Crystal record: TiNb2Ir9 (P-3m1)

This crystal was built from TiIr3 (Pm-3m) by replacing 66.7% of the Ti by Nb in an ordered pattern.

r2SCAN: meta-GGA DFT (VASP), gave the structure
PET-OMAD-S: machine-learned potential, relaxed for itself

Computing times, on virtual CPUs of a shared Intel Xeon server
Method | k-points | One run
r2SCAN (VASP) | 6×6×5 | 3.8 min on 2 CPUs
MS1 (VASP) | 6×6×5 | 10 min on 1 CPU
PET-OMAD-S | n/a | under 1 s on 1 CPU
One run is the wall time to compute the 12-atom cell from scratch, at fixed geometry with those k-points, plus any analysis of its bands, orbitals and charges, which differs between methods.

The thermal expansion is from quasi-harmonic theory to first order, for the perfect crystal. Against 74 measured crystals, r2SCAN's mean coefficient was typically 10% off, and one time in ten 30% or more. PBEsol's was no worse, at 9% and 21%. The phonons were computed in supercells, with k-meshes of their own and a smearing of 0.3 eV. The learned potential's expansion is only a rough guide: typically 10% off PBEsol's, and at times a third or more. A metal's electrons add a small part, which the learned potential leaves out. The heat capacity is that of harmonic phonons and any free electrons at the static lattice, with the work of expansion. Against 65 measured crystals, the heat capacity in r2SCAN or PBEsol was typically 1.5% off, and one time in ten 5% or more.

The crystal is trigonal (P-3m1). Its primitive cell in extended XYZ format, in Å:
12
Lattice="3.8888 0 3.8888 0 3.8888 3.8888 -3.8884 -3.8884 3.8884" pbc="T T T"
Nb -3.882 -3.882 3.882
Nb -0.007 -0.007 7.784
Ti 0 0 3.889
Ir -0.001 1.938 1.951
Ir 0 1.944 5.833
Ir 0.001 -1.938 5.826
Ir 1.938 -0.001 1.951
Ir 1.944 0 5.833
Ir -1.938 0.001 5.826
Ir -1.938 -1.938 3.887
Ir 1.938 1.938 3.89
Ir 1.944 1.944 7.777

Formation energy (eV/atom): r2SCAN gives −0.734, PET-OMAD-S gives −0.650
Volume per atom (Å³): r2SCAN gives 14.70, PET-OMAD-S gives 14.44
Mean linear thermal expansion coefficient at 300 K (10⁻⁶/K): r2SCAN gives 6.28, PET-OMAD-S gives 6.95
Heat capacity at constant pressure at 300 K (J/(K·mol of atoms)): r2SCAN gives 24.3, PET-OMAD-S gives 24.1

It has no band gap in r2SCAN, and the states at the Fermi level are mainly Ir d.

At 0 K, r2SCAN finds no imaginary vibration at the zone centre. Its r2SCAN energy of mixing from TiIr3 and NbIr3 in the Pm-3m structure is −12 meV/atom.